Pt2InGa (P4/mmm)

This crystal was modelled from Ir2InGa (P4/mmm) by replacing Ir by Pt.

How was it computed?
r2SCAN: meta-GGA DFT (our DFT code), gave the structure
HSE06: hybrid DFT (our DFT code), relaxed for itself

Computing times, on virtual CPUs of a shared AMD EPYC server
Method | k-points | One run
r2SCAN (our DFT code) | 13×13×6 | 36 s on 1 CPU
r2SCAN (VASP) | 13×13×6 | not given
r2SCAN+SOC (our DFT code) | 13×13×6 | 56 s on 1 CPU
HSE06 (our DFT code) | 11×11×5 | 30 s on 4 CPUs
HSE12s (our DFT code) | 11×11×5 | 29 s on 4 CPUs
One run is the wall time to compute the 4-atom cell from scratch, at fixed geometry with those k-points, plus any analysis of its bands, orbitals and charges, which differs between methods.

The plasma energy is the unscreened one, from the bands' slopes on the Fermi surface, which was sampled on a fine grid of its own, and not on the k-mesh. It is not the plasmon's energy, which is shifted by transitions between bands. Among metals that have been measured, Drude fits to optical data mostly come within 10% of such values for simple and noble metals. They are up to about 40% lower for transition metals and their compounds, and lower still for strongly correlated ones. The mean over directions is a root mean square. Spin-orbit coupling can matter with Pt: in tests on metals with 5d elements, it lowered the plasma energy by 5% typically and 17% at most. The product ρλ of resistivity and mean free path follows from the Fermi surface alone, which was sampled on a fine grid of its own, and not on the k-mesh. It assumes one mean free path λ for all electrons, and gives neither ρ nor λ by itself. The smaller it is, the less resistivity a thin film's or wire's surfaces add. As a guide to real films it is rough: among metals that have been measured, fits to resistivity against thickness match it for some, and are larger for most, at times tenfold. The mean over directions is a harmonic one. Spin-orbit coupling can matter with Pt: in tests on W and Pt, it raised ρλ by 10 to 25%. HSE06 tends to make a metal's bands too wide and its moments too large, so a GGA is often nearer to measurement.

Where are the atoms?
The crystal is tetragonal, P4/mmm (No. 123), with a = 3.090 Å, c = 6.812 Å. Its sites are Ga 1d (1/2, 1/2, 1/2); In 1c (1/2, 1/2, 0); Pt 2g (0, 0, 0.282).

What does the calculation predict?
Property | r2SCAN | HSE06
Formation energy (eV/atom) | −0.500 | −0.624
Volume per atom (Å³) | 16.26 | 16.24
Drude plasma energy (mean over directions), in eV | 7.22 | n/a
Resistivity times mean free path, ρλ (mean over directions), in 10⁻¹⁶ Ω m² | 9.22 | n/a

It has no band gap in r2SCAN. It has none in HSE06 or HSE12s either.

What is known of its stability?
At 0 K, r2SCAN finds no imaginary vibration at the zone centre, though PBEsol in our DFT code finds it unstable against strain.